Crystal record: LiBaSeH (P4/nmm)

This crystal was derived from LiBaOH (P4/nmm) by replacing O by Se.

Structure relaxed by r2SCAN in our DFT code. Also run on that structure: the hybrid HSE06 (our DFT code). Relaxed separately: PBEsol (VASP) and the machine-learned potential MACE-MPA-0.

Computing times, on virtual CPUs of a shared AMD EPYC server
Method | k-points | One run
r2SCAN (our DFT code) | 6×6×3 | 29 s on 1 CPU
PBEsol (VASP) | 6×6×3 | not given
r2SCAN+D4 (our DFT code) | 6×6×3 | 23 s on 1 CPU
mBEEF (VASP) | 6×6×3 | not given
DD-RSH-CAM (our DFT code) | 4×4×2 | 67 s on 1 CPU
HSE06 (our DFT code) | 4×4×2 | 54 s on 1 CPU
MACE-MPA-0 | n/a | under 1 s on 1 CPU
One run is the wall time to compute the 8-atom cell from scratch, at fixed geometry with those k-points, plus any analysis of its bands, orbitals and charges, which differs between methods. One run of DD-RSH-CAM (our DFT code) leaves out the run for its permittivity. Semilocal runs correct the energies, forces and stresses of HSE06 (our DFT code) for a coarse k-mesh, and a single run's time leaves them out.

A machine-learned potential finds that this structure, once disturbed, distorts and gains at least 70 meV per atom. The HSE06 k-mesh is coarse, which can put its gap about 0.05 eV off.

The crystal is tetragonal (P4/nmm). Its primitive cell in POSCAR format:
LiBaSeH
1.0
4.5115 0 0
0 4.5115 0
0 0 9.2028
H Li Se Ba
2 2 2 2
Direct
0 0 0
0.5 0.5 0
0.5 0 0.0689
0 0.5 0.9311
0.5 0 0.3399
0 0.5 0.6601
0.5 0 0.6927
0 0.5 0.3073

Property | r2SCAN | HSE06 | PBEsol | MACE-MPA-0
Band gap (eV) | 2.45 | 2.87 | 1.84 | n/a
Formation energy (eV/atom) | −1.267 | n/a | −1.109 | −1.071
Volume per atom (Å³) | 23.41 | n/a | 22.24 | 23.82
Harmonic-mean electron mass (m_e) | 0.411 | 0.397 | 0.386 | n/a
Harmonic-mean hole mass (m_e) | 0.55 | 0.52 | 0.47 | n/a
Long-wavelength refractive index | 2.13 | n/a | 2.31 | n/a
Highest TO phonon at Γ (cm⁻¹) | 661 | n/a | 644 | 685

In r2SCAN the gap is indirect; the valence edge is mainly Se p and H s; the conduction edge is mainly Ba d.

At 0 K, r2SCAN finds it unstable, with imaginary vibration at the zone centre (down to 287i cm⁻¹), though r2SCAN+D4 in our DFT code finds no imaginary vibration at the zone centre.